Computed properties of Mg5Rh4In (P4/mmm)

The starting structure is a calculated one from the Alexandria database (agm003649092).

Structure relaxed by r2SCAN in our DFT code. Also run on that structure: the hybrid HSE06 (our DFT code). Relaxed separately: PBEsol (our DFT code) and the machine-learned potential PET-OMat-S.

Computing times, on virtual CPUs of a shared Intel Xeon server
Method | k-points | One run
r2SCAN (our DFT code) | 11×11×2 | 2.1 min on 2 CPUs
r2SCAN (VASP) | 11×11×2 | not given
PBEsol (our DFT code) | 11×11×2 | 95 s on 1 CPU
HSE06 (our DFT code) | 10×10×2 | 3.1 min on 6 CPUs
HISS (our DFT code) | 10×10×2 | 89 s on 6 CPUs
PET-OMat-S | n/a | under 1 s on 1 CPU
One run is the wall time to compute the 10-atom cell from scratch, at fixed geometry with those k-points, plus any analysis of its bands, orbitals and charges, which differs between methods.

HSE06 tends to make a metal's bands too wide and its moments too large, so a GGA is often nearer to measurement. The density of states is a broadened average over interpolated bands, and can be 20% or more from the value at the Fermi level itself.

Tetragonal, P4/mmm (No. 123), with a = 3.140 Å, c = 16.369 Å
Mg 1a (0, 0, 0), 2g (0, 0, 0.1845), 2g (0, 0, 0.3660)
Rh 2h (1/2, 1/2, 0.0921), 2h (1/2, 1/2, 0.2793)
In 1d (1/2, 1/2, 1/2)

Property | r2SCAN | HSE06 | PBEsol | PET-OMat-S
Formation energy (eV/atom) | −0.431 | n/a | −0.359 | −0.401
Volume per atom (Å³) | 16.14 | n/a | 16.02 | 16.66
Bulk modulus (GPa) | n/a | n/a | 91 | 84
Density of states at E_F (states/eV per atom) | 0.44 | 0.32 | 0.52 | n/a
Shear modulus (GPa) | n/a | n/a | 51 | 43
Debye temperature from elasticity (K) | n/a | n/a | 362 | 336
Highest phonon at Γ (cm⁻¹) | n/a | n/a | 337 | 319

It has no band gap in r2SCAN. It has none in HSE06 or HISS either.

At 0 K, PBEsol finds no imaginary vibration at the zone centre.